Relaxed structures: Mo2SeTe3

One point defect at a time was put into Mo2SeTe3: Se vacancy; Te vacancy (site 3 of 3). The perfect cell has 24 atoms. Its lattice was held, and the atoms relaxed.

Mo2SeTe3 (P21/m), relaxed in r2SCAN+D3(BJ) (VASP):
{"group": "P2_1/m", "cell": {"a": 6.295, "b": 3.414, "c": 13.893, "beta": 97.36}, "sites": [["Mo", "2e", 0.1795, 0.75, 0.0083], ["Mo", "2e", 0.32, 0.25, 0.5064], ["Se", "2e", 0.1136, 0.25, 0.1334], ["Te", "2e", 0.039, 0.75, 0.3913], ["Te", "2e", 0.3977, 0.25, 0.8921], ["Te", "2e", 0.4623, 0.75, 0.6491]]}

Mo2SeTe3 (P21/m), relaxed in rev-vdW-DF2 (VASP):
{"group": "P2_1/m", "cell": {"a": 6.318, "b": 3.401, "c": 13.873, "beta": 97.38}, "sites": [["Mo", "2e", 0.1796, 0.75, 0.0084], ["Mo", "2e", 0.3198, 0.25, 0.5064], ["Se", "2e", 0.1124, 0.25, 0.1353], ["Te", "2e", 0.0381, 0.75, 0.3902], ["Te", "2e", 0.3984, 0.25, 0.8915], ["Te", "2e", 0.464, 0.75, 0.6509]]}

A neutral Se vacancy in Mo2SeTe3 (P21/m), 24-atom cell, relaxed in r2SCAN+D3(BJ) (VASP):
23
Lattice="0 -6.8275 0 6.2885 -3.4138 -0.2758 -1.1738 3.4138 13.8438" pbc="T T T"
Mo 0.962 -5.974 0.02
Mo 0.99 -2.56 0.045
Te 3.608 -5.974 1.281
Te 3.559 -2.56 1.302
Se 0.454 -4.277 1.804
Se 0.454 -0.843 1.804
Te 3.074 -4.268 4.722
Te 3.074 -0.853 4.722
Te -0.107 -2.56 5.423
Te -0.112 0.853 5.421
Mo 3.804 -5.974 6.659
Mo 3.8 -2.56 6.66
Mo 1.525 -4.276 6.94
Mo 1.525 -0.845 6.94
Te 5.435 -7.683 8.179
Te 5.435 -4.265 8.179
Te 2.271 -5.974 8.884
Te 2.237 -2.56 8.867
Se 4.415 -2.56 11.763
Te 1.323 -4.273 12.22
Te 1.323 -0.848 12.22
Mo 3.88 -4.293 13.519
Mo 3.88 -0.827 13.519

A neutral Se vacancy in Mo2SeTe3 (P21/m), 24-atom cell, relaxed in rev-vdW-DF2 (VASP):
23
Lattice="0 -6.8018 0 6.3124 -3.4009 -0.2757 -1.1791 3.4009 13.8227" pbc="T T T"
Mo 0.943 -5.952 0.027
Mo 0.991 -2.551 0.051
Te 3.6 -5.952 1.28
Te 3.556 -2.551 1.313
Se 0.441 -4.257 1.832
Se 0.441 -0.844 1.832
Te 3.084 -4.252 4.685
Te 3.084 -0.85 4.685
Te -0.105 -2.551 5.398
Te -0.11 0.85 5.395
Mo 3.824 -5.952 6.644
Mo 3.821 -2.551 6.646
Mo 1.537 -4.26 6.925
Mo 1.537 -0.841 6.925
Te 5.467 -7.655 8.178
Te 5.467 -4.248 8.178
Te 2.296 -5.952 8.892
Te 2.26 -2.551 8.873
Se 4.437 -2.551 11.723
Te 1.331 -4.256 12.192
Te 1.331 -0.846 12.192
Mo 3.892 -4.279 13.497
Mo 3.892 -0.823 13.497

A neutral Te vacancy (site 3 of 3) in Mo2SeTe3 (P21/m), 24-atom cell, relaxed in r2SCAN+D3(BJ) (VASP):
23
Lattice="0 -6.8275 0 6.2885 -3.4138 -0.2758 -1.1738 3.4138 13.8438" pbc="T T T"
Mo 1.12 -5.969 0.083
Mo 1.12 -2.565 0.083
Te 3.663 -5.977 1.338
Te 3.663 -2.558 1.338
Se 0.555 -4.267 1.839
Se 0.551 -0.853 1.829
Te 2.892 -0.853 4.628
Te 3.026 -4.267 4.722
Te -0.221 -2.57 5.449
Te -0.221 0.863 5.449
Mo 3.665 -6.094 6.59
Mo 3.665 -2.44 6.59
Mo 1.508 -4.267 6.928
Mo 1.425 -0.853 6.854
Te 5.315 -7.681 8.149
Te 2.141 -6.009 8.84
Te 2.141 -2.525 8.84
Se 4.562 -5.971 11.766
Se 4.562 -2.563 11.766
Te 1.458 -4.267 12.257
Te 1.456 -0.853 12.259
Mo 4 -4.267 13.522
Mo 3.999 -0.853 13.517

A neutral Te vacancy (site 3 of 3) in Mo2SeTe3 (P21/m), 24-atom cell, relaxed in rev-vdW-DF2 (VASP):
23
Lattice="0 -6.8018 0 6.3124 -3.4009 -0.2757 -1.1791 3.4009 13.8227" pbc="T T T"
Mo 1.126 -5.952 0.09
Mo 1.126 -2.551 0.09
Te 3.673 -5.957 1.35
Te 3.673 -2.546 1.35
Se 0.551 -4.251 1.866
Se 0.543 -0.85 1.862
Te 2.9 -0.85 4.606
Te 3.021 -4.251 4.673
Te -0.226 -2.559 5.418
Te -0.226 0.858 5.418
Mo 3.679 -6.051 6.577
Mo 3.679 -2.452 6.577
Mo 1.514 -4.251 6.911
Mo 1.421 -0.85 6.85
Te 5.337 -7.652 8.137
Te 2.155 -5.985 8.849
Te 2.155 -2.517 8.849
Se 4.589 -5.95 11.727
Se 4.589 -2.552 11.727
Te 1.471 -4.251 12.231
Te 1.465 -0.85 12.236
Mo 4.017 -4.251 13.502
Mo 4.013 -0.85 13.5
